Relaxed structures: Fe2PtPdSiGe

In Fe2PtPdSiGe, a fraction x of the Ge atoms was replaced by Ga. Every composition used one cell of 12 atoms with 2 of these sites, and the atoms and the lattice relaxed.

Fe2PtPdSiGe (P4mm), spin-polarized, relaxed in r2SCAN (VASP):
{"group": "P4mm", "cell": {"a": 3.589, "c": 6.328}, "sites": [["Fe", "2c", 0, 0.5, 0.0076], ["Ge", "1a", 0, 0, 0.7406], ["Pd", "1a", 0, 0, 0.3532], ["Pt", "1b", 0.5, 0.5, 0.6358], ["Si", "1b", 0.5, 0.5, 0.2586]]}

Fe2PtPdSiGe (P4mm), spin-polarized, relaxed in PBEsol (VASP):
{"group": "P4mm", "cell": {"a": 3.56, "c": 6.245}, "sites": [["Fe", "2c", 0, 0.5, 0.0075], ["Ge", "1a", 0, 0, 0.7483], ["Pd", "1a", 0, 0, 0.3559], ["Pt", "1b", 0.5, 0.5, 0.6328], ["Si", "1b", 0.5, 0.5, 0.2516]]}

Fe4Pt2Pd2GaSi2Ge (I4mm), spin-polarized, relaxed in PBEsol (VASP):
{"group": "I4mm", "cell": {"a": 5.011, "c": 12.62}, "sites": [["Fe", "8c", 0.2415, 0.2415, 0.5044], ["Ga", "2a", 0, 0, 0.364], ["Ge", "2a", 0, 0, 0.8794], ["Pd", "2a", 0, 0, 0.1704], ["Pd", "2a", 0, 0, 0.6829], ["Pt", "4b", 0, 0.5, 0.3166], ["Si", "4b", 0, 0.5, 0.128]]}

Fe2PtPdGaSi (P4mm), spin-polarized, relaxed in r2SCAN (VASP):
{"group": "P4mm", "cell": {"a": 3.548, "c": 6.482}, "sites": [["Fe", "2c", 0, 0.5, 0.0101], ["Ga", "1a", 0, 0, 0.7319], ["Pd", "1a", 0, 0, 0.3506], ["Pt", "1b", 0.5, 0.5, 0.6343], ["Si", "1b", 0.5, 0.5, 0.2664]]}

Fe2PtPdGaSi (P4mm), spin-polarized, relaxed in PBEsol (VASP):
{"group": "P4mm", "cell": {"a": 3.509, "c": 6.435}, "sites": [["Fe", "2c", 0, 0.5, 0.0107], ["Ga", "1a", 0, 0, 0.738], ["Pd", "1a", 0, 0, 0.3528], ["Pt", "1b", 0.5, 0.5, 0.6306], ["Si", "1b", 0.5, 0.5, 0.2607]]}
